Relaxed structures: NaLuO2

In NaLuO2, a fraction x of the O atoms was replaced by S. Every composition used one cell of 16 atoms with 8 of these sites, and the atoms and the lattice relaxed.

NaLuO2 (I41/amd), relaxed in HSE06 (VASP):
{"group": "I4_1/amd", "origin": 2, "cell": {"a": 4.539, "c": 10.114}, "sites": [["Lu", "4a", 0, 0.25, 0.875], ["Na", "4b", 0, 0.25, 0.375], ["O", "8e", 0, 0.25, 0.0965]]}

Na2Lu2SO3 (C2), relaxed in HSE06 (VASP) (doubtful: the cell's symmetry or starting geometry may have kept it from a lower structure):
{"group": "C2", "cell": {"a": 6.805, "b": 10.861, "c": 4.494, "beta": 131.28}, "sites": [["Lu", "2a", 0, 0.9885, 0], ["Lu", "2b", 0, 0.2276, 0.5], ["Na", "2a", 0, 0.5606, 0], ["Na", "2b", 0, 0.761, 0.5], ["O", "2a", 0, 0.1952, 0], ["O", "2a", 0, 0.7733, 0], ["O", "2b", 0, 0.0271, 0.5], ["S", "2b", 0, 0.4668, 0.5]]}

Na2Lu2SO3 (started in C2), relaxed in PBEsol (VASP) (doubtful: the cell's symmetry or starting geometry may have kept it from a lower structure):
{"group": "Imm2", "cell": {"a": 4.489, "b": 5.047, "c": 10.745}, "sites": [["Lu", "2a", 0, 0, 0.9892], ["Lu", "2b", 0, 0.5, 0.7274], ["Na", "2a", 0, 0, 0.5585], ["Na", "2b", 0, 0.5, 0.264], ["O", "2a", 0, 0, 0.1962], ["O", "2a", 0, 0, 0.7727], ["O", "2b", 0, 0.5, 0.5254], ["S", "2b", 0, 0.5, 0.9665]]}

Na2Lu2SO3 (C2), relaxed in r2SCAN (VASP) (doubtful: the cell's symmetry or starting geometry may have kept it from a lower structure):
{"group": "C2", "cell": {"a": 6.783, "b": 10.767, "c": 4.502, "beta": 131.55}, "sites": [["Lu", "2a", 0, 0.0117, 0], ["Lu", "2b", 0, 0.7724, 0.5], ["Na", "2a", 0, 0.4404, 0], ["Na", "2b", 0, 0.237, 0.5], ["O", "2a", 0, 0.2279, 0], ["O", "2a", 0, 0.8035, 0], ["O", "2b", 0, 0.975, 0.5], ["S", "2b", 0, 0.5321, 0.5]]}

NaLuSO (Fdd2), relaxed in HSE06 (VASP) (doubtful: the cell's symmetry or starting geometry may have kept it from a lower structure):
{"group": "Fdd2", "cell": {"a": 7.306, "b": 7.31, "c": 10.34}, "sites": [["Lu", "8a", 0, 0, 0.0269], ["Na", "8a", 0, 0, 0.4783], ["O", "8a", 0, 0, 0.2315], ["S", "8a", 0, 0, 0.7633]]}

NaLuSO (started in Fdd2), relaxed in PBEsol (VASP) (doubtful: the cell's symmetry or starting geometry may have kept it from a lower structure):
{"group": "I4_1md", "cell": {"a": 5.119, "c": 10.243}, "sites": [["Lu", "4a", 0, 0, 0.7764], ["Na", "4a", 0, 0, 0.228], ["O", "4a", 0, 0, 0.9825], ["S", "4a", 0, 0, 0.513]]}

NaLuSO (Fdd2), relaxed in r2SCAN (VASP) (doubtful: the cell's symmetry or starting geometry may have kept it from a lower structure):
{"group": "Fdd2", "cell": {"a": 7.277, "b": 7.281, "c": 10.282}, "sites": [["Lu", "8a", 0, 0, 0.0263], ["Na", "8a", 0, 0, 0.4786], ["O", "8a", 0, 0, 0.2328], ["S", "8a", 0, 0, 0.7623]]}

Na2Lu2S3O (C2), relaxed in HSE06 (VASP) (doubtful: the cell's symmetry or starting geometry may have kept it from a lower structure):
{"group": "C2", "cell": {"a": 7.513, "b": 11.05, "c": 5.276, "beta": 134.59}, "sites": [["Lu", "2a", 0, 0.0304, 0], ["Lu", "2b", 0, 0.2525, 0.5], ["Na", "2a", 0, 0.4641, 0], ["Na", "2b", 0, 0.7491, 0.5], ["O", "2a", 0, 0.2219, 0], ["S", "2a", 0, 0.7734, 0], ["S", "2b", 0, 0.0168, 0.5], ["S", "2b", 0, 0.4918, 0.5]]}

Na2Lu2S3O (started in C2), relaxed in PBEsol (VASP) (doubtful: the cell's symmetry or starting geometry may have kept it from a lower structure):
{"group": "Imm2", "cell": {"a": 5.23, "b": 5.296, "c": 10.911}, "sites": [["Lu", "2a", 0, 0, 0.0299], ["Lu", "2b", 0, 0.5, 0.7526], ["Na", "2a", 0, 0, 0.4633], ["Na", "2b", 0, 0.5, 0.2496], ["O", "2a", 0, 0, 0.2232], ["S", "2a", 0, 0, 0.7725], ["S", "2b", 0, 0.5, 0.5161], ["S", "2b", 0, 0.5, 0.9929]]}

Na2Lu2S3O (C2), relaxed in r2SCAN (VASP) (doubtful: the cell's symmetry or starting geometry may have kept it from a lower structure):
{"group": "C2", "cell": {"a": 7.491, "b": 10.956, "c": 5.263, "beta": 134.62}, "sites": [["Lu", "2a", 0, 0.9701, 0], ["Lu", "2b", 0, 0.7472, 0.5], ["Na", "2a", 0, 0.5372, 0], ["Na", "2b", 0, 0.25, 0.5], ["O", "2a", 0, 0.7763, 0], ["S", "2a", 0, 0.2283, 0], ["S", "2b", 0, 0.5065, 0.5], ["S", "2b", 0, 0.9844, 0.5]]}

NaLuS2 (I41/amd), relaxed in HSE06 (VASP):
{"group": "I4_1/amd", "origin": 2, "cell": {"a": 5.467, "c": 11.454}, "sites": [["Lu", "4b", 0, 0.25, 0.375], ["Na", "4a", 0, 0.25, 0.875], ["S", "8e", 0, 0.25, 0.142]]}

NaLuS2 (I41/amd), relaxed in PBEsol (VASP):
{"group": "I4_1/amd", "origin": 2, "cell": {"a": 5.413, "c": 11.268}, "sites": [["Lu", "4b", 0, 0.25, 0.375], ["Na", "4a", 0, 0.25, 0.875], ["S", "8e", 0, 0.25, 0.1406]]}

NaLuS2 (started in I41/amd), relaxed in r2SCAN (VASP):
{"group": "Fddd", "origin": 2, "cell": {"a": 7.711, "b": 7.715, "c": 11.341}, "sites": [["Lu", "8a", 0.125, 0.125, 0.125], ["Na", "8b", 0.125, 0.125, 0.625], ["S", "16g", 0.125, 0.125, 0.3597]]}
